Trigonal Ga5N2P2As from first principles

The starting structure is that of GaP (F-43m), with 2/5 of the P replaced by N and 1/5 of the P replaced by As in one ordered arrangement.

How was it computed?
We optimised the atoms and lattice with plane-wave LDA, keeping the symmetry. For comparison we relaxed it with the machine-learned potential PET-OMAD-S.

Computing times, on virtual CPUs of a shared Intel Xeon (Granite Rapids) server
Method | k-points | One run
LDA | 9×9×9 | 1.9 min on 6 CPUs
r2SCAN | 9×9×9 | 4.1 min on 2 CPUs
PET-OMAD-S | n/a | under 1 s on 1 CPU
One run is the wall time to compute the 10-atom cell from scratch, at fixed geometry with those k-points, plus any analysis of its bands, orbitals and charges, which differs between methods.

The density of states is a broadened average over interpolated bands, and can be 20% or more from the value at the Fermi level itself. The formation energy's elemental references include orthorhombic P.

Where are the atoms?
The crystal is trigonal (R3m). Its primitive cell in POSCAR format:
Ga5N2P2As
1.0
1.788 -3.097 0
3.5761 0 0
-1.788 1.0323 14.8463
N P Ga As
2 2 5 1
Direct
0.9535 0.9534 0.8604
0.7482 0.7482 0.2446
0.1457 0.1456 0.437
0.3508 0.3508 0.0523
0.9971 0.9971 0.9913
0.609 0.609 0.8271
0.197 0.1971 0.5911
0.7915 0.7915 0.3744
0.403 0.4029 0.2089
0.5543 0.5543 0.6629

What is known of its stability?
At 0 K, PET-OMAD-S finds no imaginary vibration in a supercell of 40 atoms.

What does the calculation predict?
Property | LDA | PET-OMAD-S
Formation energy (eV/atom) | −0.246 | −0.203
Volume per atom (Å³) | 16.44 | 16.85
Bulk modulus (GPa) | n/a | 96
Density of states at E_F (states/eV per atom) | 0.06 | n/a

It has no band gap in LDA.